Relaxed structures: Hf3ZrTi2N6

One point defect at a time was put into Hf3ZrTi2N6: N vacancy (next to 2 Hf, 2 Ti and 2 Zr); Ti vacancy (site 1 of 2); Hf vacancy (site 2 of 3). The perfect cell has 36 atoms. Its lattice was held, and the atoms relaxed.

Hf3ZrTi2N6 (P1), relaxed in r2SCAN:
36
Lattice="1.4325 -3.1532 -6.1198 6.8726 1.5766 0.0161 -1.4325 -6.3063 6.1198" pbc="T T T"
Ti 1.495 -3.152 -6.061
N 3.602 -3.154 -5.574
Hf 5.786 -3.153 -5.082
N 5.374 -1.577 -3.57
Zr 0.784 -3.154 -3.091
N 2.945 -3.153 -2.544
Hf 5.078 -3.153 -2.03
Hf 5.078 0 -2.03
N 7.203 -6.306 -1.458
N 7.203 -3.153 -1.458
N 7.203 0 -1.458
Hf 2.457 -7.882 -1.004
Hf 2.457 -4.729 -1.004
Hf 2.457 -1.576 -1.004
N 4.703 -4.729 -0.498
N 4.703 -1.576 -0.498
Ti 0.063 -6.305 0.059
Ti 0.063 -3.152 0.059
N 2.169 -6.307 0.546
N 2.169 -3.154 0.546
Hf 4.353 -6.306 1.038
Hf 4.353 -3.153 1.038
N 6.528 -6.306 1.465
N 6.528 -3.153 1.465
N 6.528 0 1.465
Ti 1.727 -7.884 2.004
Ti 1.727 -4.731 2.004
Ti 1.727 -1.578 2.004
N 3.942 -4.73 2.55
N 3.942 -1.577 2.55
Zr -0.648 -6.307 3.029
Zr -0.648 -3.154 3.029
N 1.513 -6.306 3.576
N 1.513 -3.153 3.576
Hf 3.645 -3.153 4.09
N 3.271 -4.729 5.621

Hf3ZrTi2N6 (P1), relaxed in PBEsol:
36
Lattice="1.4264 -3.1335 -6.0832 6.8198 1.5667 0.0105 -1.4264 -6.2669 6.0832" pbc="T T T"
Ti 1.474 -3.133 -6.033
N 3.561 -3.134 -5.535
Hf 5.745 -3.133 -5.056
N 5.325 -1.567 -3.555
Zr 0.762 -3.134 -3.071
N 2.911 -3.133 -2.547
Hf 5.038 -3.134 -2.022
Hf 5.038 0 -2.022
N 7.156 -6.267 -1.449
N 7.156 -3.133 -1.449
N 7.156 0 -1.449
Hf 2.454 -7.833 -0.995
Hf 2.454 -4.7 -0.995
Hf 2.454 -1.566 -0.995
N 4.682 -4.7 -0.496
N 4.682 -1.566 -0.496
Ti 0.048 -6.266 0.05
Ti 0.048 -3.133 0.05
N 2.134 -6.267 0.548
N 2.134 -3.134 0.548
Hf 4.318 -6.267 1.027
Hf 4.318 -3.133 1.027
N -0.323 -7.834 1.444
N -0.323 -4.701 1.444
N -0.323 -1.567 1.444
Ti 1.733 -7.834 1.993
Ti 1.733 -4.701 1.993
Ti 1.733 -1.567 1.993
N 3.898 -4.7 2.528
N 3.898 -1.567 2.528
Zr -0.664 -6.267 3.012
Zr -0.664 -3.134 3.012
N 1.484 -6.266 3.537
N 1.484 -3.133 3.537
Hf 3.611 -3.134 4.061
N 3.255 -4.7 5.587

A neutral N vacancy (next to 2 Hf, 2 Ti and 2 Zr) in Hf3ZrTi2N6 (P1), 36-atom cell, relaxed in r2SCAN:
35
Lattice="1.4325 -3.1532 -6.1198 6.8726 1.5766 0.0161 -1.4325 -6.3063 6.1198" pbc="T T T"
N 3.596 -3.142 -5.557
Ti 3.165 -1.6 -4.068
N 5.355 -1.589 -3.585
Zr 0.771 -3.173 -3.089
N 2.954 -3.174 -2.567
N 2.936 -6.305 -2.533
Hf 5.083 -3.136 -2.035
N 7.208 -6.28 -1.454
N 7.207 -3.182 -1.45
Hf 2.461 -7.911 -0.992
Hf 2.464 -4.699 -1.015
Hf 2.503 -1.581 -0.995
N 4.704 -7.875 -0.495
N 4.702 -4.734 -0.497
N 4.705 -1.577 -0.503
Ti 0.053 -6.296 0.039
Ti 0.043 -9.395 0.09
Ti 0.048 -3.212 0.065
N 2.163 -6.308 0.538
N 2.149 -3.158 0.555
Hf 4.341 -3.153 1.035
Hf 4.374 0.004 1.021
Hf 4.356 -6.312 1.058
N -0.328 -7.873 1.442
N -0.326 -1.573 1.429
N -0.333 -4.74 1.458
Ti 1.759 -4.717 2.011
Ti 1.731 -1.566 1.967
N 3.933 -4.717 2.543
N 3.942 -1.58 2.553
Zr -0.657 -6.302 3.034
Zr -0.654 -3.151 3.03
N 1.512 -6.292 3.552
Hf 3.598 -6.306 4.069
Hf 3.646 -3.171 4.098

A neutral N vacancy (next to 2 Hf, 2 Ti and 2 Zr) in Hf3ZrTi2N6 (P1), 36-atom cell, relaxed in PBEsol:
35
Lattice="1.4264 -3.1335 -6.0832 6.8198 1.5667 0.0105 -1.4264 -6.2669 6.0832" pbc="T T T"
N 3.554 -3.131 -5.53
Ti 3.165 -1.59 -4.058
N 5.319 -1.572 -3.562
Zr 0.761 -3.173 -3.086
N 2.911 -3.144 -2.559
Hf 5.039 -3.122 -2.026
N 7.161 -6.258 -1.446
N 7.157 -3.142 -1.441
Hf 2.46 -7.851 -0.986
Hf 2.459 -4.682 -1.008
Hf 2.511 -1.571 -0.984
N 4.678 -4.704 -0.496
N 4.688 -1.565 -0.504
Ti 0.044 -6.261 0.024
Ti 0.03 -9.318 0.097
Ti 0.023 -3.214 0.086
N 2.133 -6.267 0.545
N 2.111 -3.135 0.547
Hf 4.32 -6.273 1.039
Hf 4.299 -3.133 1.024
Hf 4.334 0.003 1.011
N -0.316 -7.823 1.449
N -0.309 -1.566 1.414
N -0.319 -4.708 1.451
Ti 1.76 -4.686 2.004
Ti 1.728 -1.553 1.973
N 3.902 -4.695 2.526
N 3.897 -1.569 2.53
Zr -0.657 -6.24 2.991
Zr -0.668 -3.128 3.023
N 1.484 -6.259 3.523
N 1.483 -3.133 3.545
Hf 3.555 -6.265 4.038
Hf 3.614 -3.147 4.069
N 3.266 -4.698 5.585

A neutral Ti vacancy (site 1 of 2) in Hf3ZrTi2N6 (P1), 36-atom cell, relaxed in r2SCAN:
35
Lattice="1.4325 -3.1532 -6.1198 6.8726 1.5766 0.0161 -1.4325 -6.3063 6.1198" pbc="T T T"
N 3.683 -3.157 -5.544
N 5.378 -4.725 -3.57
N 5.385 -1.571 -3.572
Zr 0.824 -3.174 -3.202
N 2.94 -3.141 -2.54
Hf 5.091 -3.147 -2.056
Hf 5.085 -6.331 -1.989
Hf 5.105 0.018 -2.001
N 7.234 -0.093 -1.551
N 7.186 -6.229 -1.47
N 7.219 -3.144 -1.475
Hf 2.459 -4.74 -1.016
Hf 2.413 -1.538 -0.974
Hf 2.396 -7.917 -0.941
N 4.595 -7.881 -0.526
N 4.69 -4.718 -0.499
N 4.705 -1.586 -0.509
Ti 0.037 -6.379 0.05
Ti 0.053 -3.102 0.071
N 2.17 -3.164 0.531
N 2.156 -6.296 0.555
Hf 4.4 -6.326 1.035
Hf 4.451 0.02 1.01
Hf 4.37 -3.144 1.054
N -0.343 -7.803 1.526
N -0.337 -4.747 1.452
N -0.298 -1.626 1.464
Ti 1.708 -7.916 1.973
Ti 1.702 -4.73 2.042
Ti 1.732 -1.544 1.955
N 3.934 -4.736 2.546
Zr -0.658 -3.172 3.031
Zr -0.696 -6.254 3.124
N 1.496 -6.319 3.574
N 1.492 -3.156 3.583

A neutral Ti vacancy (site 1 of 2) in Hf3ZrTi2N6 (P1), 36-atom cell, relaxed in PBEsol:
35
Lattice="1.4264 -3.1335 -6.0832 6.8198 1.5667 0.0105 -1.4264 -6.2669 6.0832" pbc="T T T"
N 3.639 -3.135 -5.507
N 5.333 -4.696 -3.555
N 5.337 -1.561 -3.556
Zr 0.806 -3.156 -3.172
N 2.914 -3.123 -2.542
Hf 5.043 -6.288 -1.985
Hf 5.051 -3.128 -2.044
Hf 5.063 0.017 -1.994
N 7.134 -6.198 -1.462
N 0.346 -4.691 -1.477
N 7.179 -0.086 -1.536
Hf 2.451 -4.71 -1.008
Hf 2.408 -1.53 -0.97
Hf 2.386 -7.863 -0.941
N 4.667 -4.688 -0.497
N 4.678 -1.576 -0.505
Ti 0.028 -6.329 0.041
Ti 0.046 -3.086 0.057
N 2.141 -3.143 0.538
N 2.128 -6.259 0.559
Hf 4.366 -6.287 1.022
Hf 4.334 -3.126 1.041
Hf 4.412 0.018 1.004
N -0.282 -1.61 1.447
N -0.325 -7.763 1.51
N -0.322 -4.714 1.451
Ti 1.705 -7.864 1.964
Ti 1.705 -4.702 2.026
Ti 1.727 -1.541 1.952
N 3.893 -4.706 2.524
Zr -0.666 -3.144 3.015
Zr -0.702 -6.224 3.102
N 1.473 -6.274 3.541
N 1.47 -3.141 3.546
N 3.148 -4.699 5.56

A neutral Hf vacancy (site 2 of 3) in Hf3ZrTi2N6 (P1), 36-atom cell, relaxed in r2SCAN:
35
Lattice="1.4325 -3.1532 -6.1198 6.8726 1.5766 0.0161 -1.4325 -6.3063 6.1198" pbc="T T T"
N 3.571 -3.103 -5.528
N 5.39 -1.579 -3.566
Zr 0.824 -3.1 -3.02
N 2.947 -3.231 -2.63
Hf 5.014 -3.115 -2.027
Hf 4.967 -0.046 -2.011
N 7.201 -6.294 -1.455
N 7.222 -3.161 -1.48
N 7.139 0.006 -1.461
Hf 2.478 -4.647 -0.996
N 4.691 -7.884 -0.493
N 4.708 -4.736 -0.501
N 4.813 -1.578 -0.472
Ti 0.138 -3.078 0.017
Ti 0.127 -0.092 0.043
Ti 0.082 -6.27 0.1
N 2.167 -6.312 0.529
N 2.166 -3.193 0.572
Hf 4.299 -3.116 0.984
Hf 4.28 -0.035 0.996
Hf 4.329 -6.302 1.054
N 6.529 -6.322 1.471
N 6.526 -3.16 1.483
N 6.527 0.022 1.491
Ti 1.781 -1.597 1.871
Ti 1.746 -4.751 2
Ti 1.717 -7.829 2.11
N 3.947 -4.731 2.557
N 3.965 -1.576 2.554
Zr -0.624 -3.158 2.995
Zr -0.64 -6.358 3.104
N 1.488 -6.244 3.524
N 1.492 -3.152 3.578
Hf 3.625 -3.165 4.077
Hf 1.021 -4.814 5.123

A neutral Hf vacancy (site 2 of 3) in Hf3ZrTi2N6 (P1), 36-atom cell, relaxed in PBEsol:
35
Lattice="1.4264 -3.1335 -6.0832 6.8198 1.5667 0.0105 -1.4264 -6.2669 6.0832" pbc="T T T"
N 3.537 -3.095 -5.497
N 5.343 -1.57 -3.553
N 5.345 -4.698 -3.55
Zr 0.804 -3.087 -3.004
N 2.917 -3.199 -2.62
Hf 4.977 -3.095 -2.017
Hf 4.938 -0.039 -2.006
N 7.164 -3.138 -1.467
N 7.106 0.004 -1.451
N 7.148 -6.258 -1.444
Hf 2.468 -4.627 -0.99
N 4.673 -7.836 -0.49
N 4.687 -4.704 -0.498
N 4.775 -1.567 -0.473
Ti 0.127 -3.073 0.017
Ti 0.111 -0.084 0.033
Ti 0.068 -6.237 0.079
N 2.137 -6.271 0.533
N 2.138 -3.157 0.559
Hf 4.298 -6.265 1.041
Hf 4.267 -3.102 0.98
Hf 4.251 -0.034 0.987
N -0.325 -7.845 1.452
N -0.329 -4.705 1.457
N -0.33 -1.549 1.462
Ti 1.775 -1.593 1.88
Ti 1.745 -4.716 1.994
Ti 1.719 -7.782 2.086
N 3.906 -4.703 2.535
Zr -0.64 -3.136 2.986
Zr -0.65 -6.307 3.08
N 1.464 -6.222 3.5
N 1.472 -3.132 3.538
Hf 3.593 -3.144 4.051
Hf 1.021 -4.776 5.089
